Monoclinic BiPTa2O4Te4 from first principles

This crystal was built from BiTaO2Se2 (Pm; itself made from NbO2 by substitution) by replacing 50% of the Bi by P in an ordered pattern, then replacing Se by Te.

Method
PBEsol: plane-wave DFT (VASP), gave the structure
PBE0@PBE: hybrid DFT (GPAW), at the PBEsol geometry
LAK: meta-GGA DFT (VASP), at the PBEsol geometry

Computing times, on virtual CPUs of a shared server
Method | k-points | One run
PBEsol (VASP) | 5×5×5 | not given
LAK (VASP) | 5×5×5 | not given
PBE0@PBE (GPAW) | 3×3×3 | 5 min on 6 CPUs
One run is the wall time to compute the 12-atom cell from scratch, at fixed geometry with those k-points, plus any analysis of its bands, orbitals and charges, which differs between methods.

The PBE0@PBE k-mesh misses a band edge, which was reached by a step of 0.08 eV along the PBEsol bands. Spin-orbit coupling is left out of the properties listed below, though the crystal holds Bi and Te. The formation energy's elemental references include orthorhombic P.

Structure
The crystal is monoclinic (Cm). Its primitive cell in fractional coordinates:
a, b, c = 6.81, 6.81, 7.427 Å; α, β, γ = 113.48°, 113.48°, 63.16°
O 0.276 0.3049 0.8197
O 0.8049 0.776 0.8197
O 0.7261 0.2261 0.1378
O 0.2292 0.7292 0.1532
Te 0.2712 0.7712 0.7693
Te 0.7573 0.2573 0.7484
Te 0.254 0.2625 0.2419
Te 0.7625 0.754 0.2419
Ta 0.9607 0.9515 0.0186
Ta 0.4515 0.4607 0.0186
P 0.5188 0.0188 0.4804
Bi 0.9877 0.4877 0.5505

Properties
Property | Method and value
Band gap (eV) | PBEsol gives 0.23, PBE0@PBE gives 1.38, LAK gives 0.52
Formation energy (eV/atom) | PBEsol gives −1.119
Volume per atom (Å³) | PBEsol gives 22.64
Harmonic-mean electron mass (m_e) | LAK gives 0.358

The PBEsol gap is so narrow that the bands may be crossed or inverted. The machine-learned potential SevenNet-0 has no result, as it relaxes the parent to another structure.